Computed properties of VWRhAu (Pmmm)

This crystal was derived from VWRhPt (Pmmm) by replacing Pt by Au.

How was it computed?
The geometry is from PBEsol (our DFT code, 420 eV cutoff) under symmetry constraints. Values from the hybrid HSE06 (our DFT code), the machine-learned potential MACE-MPA-0 and mBEEF (VASP) follow a separate relaxation.

Computing times, on virtual CPUs of a shared AMD EPYC server
Method | k-points | One run
PBEsol (our DFT code) | 10×10×10 | 52 s on 1 CPU
r2SCAN (our DFT code) | 10×10×10 | 43 s on 1 CPU
mBEEF (VASP) | 10×10×10 | not given
HSE06 (our DFT code) | 8×8×8 | 43 s on 4 CPUs
HSE12 (our DFT code) | 8×8×8 | 46 s on 4 CPUs
MACE-MPA-0 | n/a | under 1 s on 1 CPU
One run is the wall time to compute the 4-atom cell from scratch, at fixed geometry with those k-points, plus any analysis of its bands, orbitals and charges, which differs between methods.

The Fermi velocity is from interpolated bands, which at times puts it 10 to 20% too low. HSE06 tends to make a metal's bands too wide and its moments too large, so a GGA is often nearer to measurement. mBEEF is a meta-GGA that was fitted to molecules, solids and adsorption together. The density of states is a broadened average over interpolated bands, and can be 20% or more from the value at the Fermi level itself.

Where are the atoms?
The crystal is orthorhombic (Pmmm). Its primitive cell in extended XYZ format, in Å:
4
Lattice="3.7334 0 0 0 0 -3.8642 0 4.018 0" pbc="T T T"
V 0 0 0
Rh 0 2.009 -1.932
W 1.867 0 -1.932
Au 1.867 2.009 0

What does the calculation predict?
Property | PBEsol | HSE06 | MACE-MPA-0 | mBEEF
Formation energy (eV/atom) | −0.043 | −0.018 | 0.022 | −0.120
Volume per atom (Å³) | 14.49 | 14.58 | 15.20 | 14.39
Bulk modulus (GPa) | 266 | 267 | 236 | n/a
Density of states at E_F (states/eV per atom) | 0.81 | 0.50 | n/a | 0.72
Shear modulus (GPa) | 130 | 131 | 92 | n/a
Debye temperature from elasticity (K) | 397 | 399 | 339 | n/a
Highest phonon at Γ (cm⁻¹) | 241 | 241 | 203 | n/a
Mean Fermi velocity (10⁵ m/s) | 3.7 | 5.0 | n/a | 3.8

It has no band gap in PBEsol, and the states at the Fermi level are mainly V d, W d and Rh d. It has none in HSE06 or HSE12 either.

What is known of its stability?
At 0 K, PBEsol finds no imaginary vibration at the zone centre, though MACE-MPA-0 finds a vibration that is very soft or unstable.